Crystal record: Nb2CrRu3 (R-3m)

Nb2CrRu3 was modelled from Nb2CrFe3 (R-3m) by replacing Fe by Ru.

Method
Structure relaxed by PBEsol in the program VASP. Relaxed separately: the machine-learned potential PET-OMat-S.

Computing times, on virtual CPUs of a shared Intel Xeon server
Method | k-points | One run
PBEsol (VASP) | 10×10×10 | not given
r2SCAN (VASP) | 10×10×10 | not given
SCAN+rVV10 (VASP) | 10×10×10 | not given
RPA@PBEsol (VASP) | n/a | not given
PET-OMat-S | n/a | under 1 s on 1 CPU
PBEsol+DMFT (w2dynamics) | 8×8×8 | 22 min on 8 CPUs
One run is the wall time to compute the 6-atom cell from scratch, at fixed geometry with those k-points, plus any analysis of its bands, orbitals and charges, which differs between methods. The RPA's time for a cell covers about twenty starts of its program, on the primitive cell and several k-meshes, which count as one run. DMFT's k-points and times are for primitive cells, which can have fewer atoms, and one run covers its bands and all the iterations of its loop.

The properties listed below are for a state with no moment on Cr. The density of states is a broadened average over interpolated bands, and can be 20% or more from the value at the Fermi level itself.

Properties
Method | Formation energy (eV/atom) | Volume per atom (Å³) | Bulk modulus (GPa) | Density of states within 0.4 eV of E_F (states/eV per atom)
PBEsol | −0.102 | 14.67 | n/a | 1.06
PET-OMat-S | −0.069 | 15.20 | 231 | n/a

It has no band gap in PBEsol, and the states at the Fermi level are mainly Ru d and Nb d. Dynamical mean-field theory (PBEsol+DMFT in w2dynamics; U = 4.5 eV and J = 0.7 eV on Cr d; U = 3 eV and J = 0.48 eV on Nb d; U = 4.7 eV and J = 0.62 eV on Ru d) describes the paramagnet at 600 K. Such results depend on U and J. The paramagnet is a Fermi liquid. It has a mass enhancement of 1.2 and no large unscreened d moment.

Stability
At 0 K, PET-OMat-S finds it unstable, with imaginary vibration at the zone centre (down to 37i cm⁻¹). The RPA's numerical error is about 5 meV per atom in a crystal with a clear gap and 15 in one without (40 in a magnetic metal), or at times three times that, so it doesn't resolve smaller differences. Its formation energies count from magnetic elements whose own energies can be 0.1 to 0.2 eV per atom off. In RPA@PBEsol (VASP), at the PBEsol geometry and so with some strain energy, this crystal's formation energy from the elements is −0.113 eV/atom.

Structure
The crystal is trigonal (R-3m). Its primitive cell in fractional coordinates:
a, b, c = 4.879, 4.879, 4.879 Å; α, β, γ = 63.25°, 63.25°, 63.25°
Cr 0 0 0
Ru 0 0 0.5
Ru 0.5 0 0
Ru 0 0.5 0
Nb 0.3752 0.3752 0.3752
Nb 0.6248 0.6248 0.6248